Relaxed structures: YVO4

In YVO4, a fraction x of the V atoms was replaced by Nb. Every composition used one cell of 12 atoms with 2 of these sites, and the atoms and the lattice relaxed.

Y2NbVO8 (I-4m2), relaxed in PBEsol (VASP):
{"group": "I-4m2", "cell": {"a": 7.165, "c": 6.431}, "sites": [["Nb", "2b", 0, 0, 0.5], ["O", "8i", 0, 0.1915, 0.31], ["O", "8i", 0, 0.3151, 0.919], ["V", "2d", 0, 0.5, 0.75], ["Y", "2a", 0, 0, 0], ["Y", "2c", 0, 0.5, 0.25]]}

YNbO4 (I41/amd), relaxed in HSE06 (VASP):
{"group": "I4_1/amd", "origin": 2, "cell": {"a": 7.233, "c": 6.649}, "sites": [["Nb", "4a", 0, 0.25, 0.875], ["O", "16h", 0, 0.0585, 0.6945], ["Y", "4b", 0, 0.25, 0.375]]}
